Monoclinic NbW2SSe5 from first principles

NbW2SSe5 was derived from NbMo2SSe5 (Cm; itself made from MoSe2 by substitution) by replacing Mo by W.

The geometry is from r2SCAN+D3(BJ) (VASP, 450 eV cutoff) under symmetry constraints. Values from rev-vdW-DF2 (VASP) follow a separate relaxation.

Computing times, on virtual CPUs of a shared Intel Xeon server
Method | k-points | One run
r2SCAN+D3(BJ) (VASP) | 10×6×10 | not given
r2SCAN+D3(BJ) (GPAW) | 10×6×10 | 16 min on 8 CPUs
rev-vdW-DF2 (VASP) | 10×6×10 | not given
SCAN+rVV10 (VASP) | 10×6×10 | not given
One run is the wall time to compute the 9-atom cell from scratch, at fixed geometry with those k-points, plus any analysis of its bands, orbitals and charges, which differs between methods.

The formation energy's elemental references include the S8 molecule. The density of states is a broadened average over interpolated bands, and can be 20% or more from the value at the Fermi level itself.

The crystal is monoclinic (Cm). Its primitive cell in fractional coordinates:
a, b, c = 3.341, 6.645, 8.84 Å; α, β, γ = 106.35°, 100.89°, 90°
S 0.7543 0.7595 0.5086
Se 0.1375 0.2538 0.2751
Se 0.0812 0.7379 0.1624
Se 0.8087 0.2662 0.6175
Se 0.4721 0.2561 0.9441
Se 0.4137 0.7387 0.8274
Nb 0.2252 0.996 0.4504
W 0.8879 0.9988 0.7759
W 0.553 0.9958 0.106

Property | r2SCAN+D3(BJ) | rev-vdW-DF2
Formation energy (eV/atom) | −0.790 | −0.721
Volume per atom (Å³) | 20.52 | 20.49
Density of states within 0.4 eV of E_F (states/eV per atom) | 0.32 | 0.38

It has no band gap in r2SCAN+D3(BJ), and the states at the Fermi level are mainly W d and Nb d. The tight-binding model GFN1-xTB disagrees on the volume per atom, giving 17.87 Å³.